Relaxed structures: Ga6PNAs3Sb

In Ga6PNAs3Sb, one As atom in 12 (site 3 of 3) was replaced by Si or Ge. All runs used one cell of 48 atoms, in which the atoms and the lattice relaxed.

Ga6PNAs3Sb (P1), relaxed in PBE:
48
Lattice="-8.5609 5.9366 0.0143 -6.7459 -1.9789 -7.7114 -1.8146 -7.9149 7.7252" pbc="T T T"
Ga -10.221 0 -6.19
As -8.765 -1.979 -6.01
Ga -12.66 1.978 -4.983
N -11.668 0 -4.761
N -11.668 3.958 -4.761
Ga -7.535 -1.979 -3.879
Ga -16.096 0 -3.865
As -6.113 -3.958 -3.564
As -6.113 0 -3.564
Ga -10.931 -3.957 -2.865
Ga -10.931 0 -2.865
Ga -10.931 3.958 -2.865
As -9.516 -5.936 -2.389
As -9.516 -1.978 -2.389
As -9.516 1.979 -2.389
Ga -5.246 -3.958 -1.307
Ga -13.807 -1.979 -1.293
Ga -5.246 0 -1.307
P -3.97 -1.979 -0.951
P -12.53 -3.957 -0.937
P -12.53 0 -0.937
Ga -8.849 -5.936 -0.015
Ga -8.849 -1.979 -0.015
Ga -0.289 0 -0.029
Ga -8.849 1.979 -0.015
Sb -7.195 -7.915 0.401
Sb -7.195 -3.957 0.401
Sb -7.195 0 0.401
Sb -7.195 3.958 0.401
Ga -12.036 -3.957 1.536
Ga -3.475 -1.979 1.522
Ga -12.036 0 1.536
As -10.58 -5.936 1.716
As -10.58 -1.978 1.716
As -10.58 1.979 1.716
Ga -5.913 -7.916 2.728
Ga -5.913 -3.958 2.728
Ga -5.914 0 2.728
N -4.922 -5.936 2.95
N -4.922 -1.978 2.95
Ga -9.35 -5.936 3.846
Ga -9.35 -1.978 3.846
As -7.928 -3.957 4.162
As -7.928 0 4.162
Ga -4.185 -5.936 4.846
As -11.331 -1.978 5.336
Ga -7.061 -3.957 6.418
P -5.784 -5.936 6.774

Si substituting for As (site 3 of 3) in Ga6PNAs3Sb (P1), 1 in 12, relaxed in PBE:
48
Lattice="-8.5988 5.8804 0.0041 -6.7839 -1.9587 -7.7355 -1.8122 -7.838 7.7391" pbc="T T T"
Ga -10.276 0.004 -6.215
As -8.801 -1.956 -6.033
Ga -12.72 1.983 -4.995
N -11.726 0.007 -4.792
N -11.74 3.892 -4.763
Ga -7.561 -1.961 -3.91
Ga -16.16 -0.009 -3.902
As -6.141 -3.923 -3.578
As -6.14 0.004 -3.572
Ga -10.988 -3.916 -2.892
Ga -10.989 0 -2.892
Ga -10.984 3.922 -2.873
As -9.545 -5.876 -2.412
As -9.541 -1.958 -2.432
As -9.545 1.958 -2.411
Ga -5.263 -3.929 -1.324
Ga -13.827 -1.955 -1.317
Ga -5.267 -0.003 -1.315
P -12.557 -3.925 -0.95
P -3.98 -1.963 -0.951
P -12.556 0.013 -0.95
Ga -0.325 0.004 -0.056
Ga -8.912 -5.858 -0.032
Ga -9.037 -1.965 -0.021
Ga -8.914 1.944 -0.03
Sb -7.196 -7.831 0.386
Sb -7.215 -3.872 0.39
Sb -7.224 -0.049 0.391
Sb -7.21 3.922 0.397
Ga -3.49 -1.961 1.523
Ga -12.059 -3.862 1.569
Ga -12.061 -0.053 1.568
As -10.623 -5.872 1.709
Si -10.641 -1.956 1.722
As -10.625 1.957 1.712
Ga -5.939 -7.833 2.738
Ga -5.949 -3.944 2.74
Ga -5.95 -0.002 2.734
N -4.94 -1.959 2.946
N -4.957 -5.852 2.97
Ga -9.377 -5.868 3.832
Ga -9.393 -1.955 3.752
As -7.959 -3.903 4.171
As -7.95 -0.012 4.179
Ga -4.203 -5.879 4.862
As -11.349 -1.954 5.309
Ga -7.073 -3.91 6.414
P -5.798 -5.878 6.792

Ge substituting for As (site 3 of 3) in Ga6PNAs3Sb (P1), 1 in 12, relaxed in PBE:
48
Lattice="-8.6035 5.8905 0.0036 -6.7874 -1.961 -7.7416 -1.8126 -7.8513 7.7458" pbc="T T T"
Ga -10.28 0.002 -6.219
As -8.806 -1.958 -6.036
Ga -12.734 1.979 -4.997
N -11.732 0.007 -4.797
N -11.754 3.885 -4.765
Ga -7.562 -1.963 -3.917
Ga -16.171 -0.008 -3.903
As -6.149 -3.93 -3.58
As -6.144 0.005 -3.572
Ga -10.991 -3.923 -2.896
Ga -10.993 0.002 -2.896
Ga -10.991 3.925 -2.879
As -9.55 -5.885 -2.411
As -9.546 -1.96 -2.444
As -9.551 1.962 -2.412
Ga -5.265 -3.933 -1.328
Ga -13.829 -1.954 -1.313
Ga -5.265 0 -1.316
P -12.566 -3.934 -0.957
P -3.982 -1.966 -0.953
P -12.563 0.019 -0.955
Ga -0.329 0.001 -0.057
Ga -8.91 -5.869 -0.03
Ga -9.011 -1.967 -0.042
Ga -8.915 1.949 -0.03
Sb -7.202 -7.85 0.383
Sb -7.213 -3.884 0.39
Sb -7.222 -0.04 0.39
Sb -7.217 3.93 0.396
Ga -3.491 -1.962 1.524
Ga -12.085 -3.894 1.566
Ga -12.088 -0.025 1.564
As -10.625 -5.888 1.709
Ge -10.648 -1.957 1.726
As -10.627 1.966 1.712
Ga -5.948 -7.843 2.737
Ga -5.955 -3.94 2.745
Ga -5.951 -0.001 2.736
N -4.942 -1.962 2.948
N -4.966 -5.848 2.975
Ga -9.384 -5.879 3.836
Ga -9.381 -1.957 3.792
As -7.962 -3.916 4.179
As -7.948 -0.004 4.188
Ga -4.205 -5.884 4.863
As -11.362 -1.957 5.313
Ga -7.075 -3.923 6.423
P -5.796 -5.888 6.798
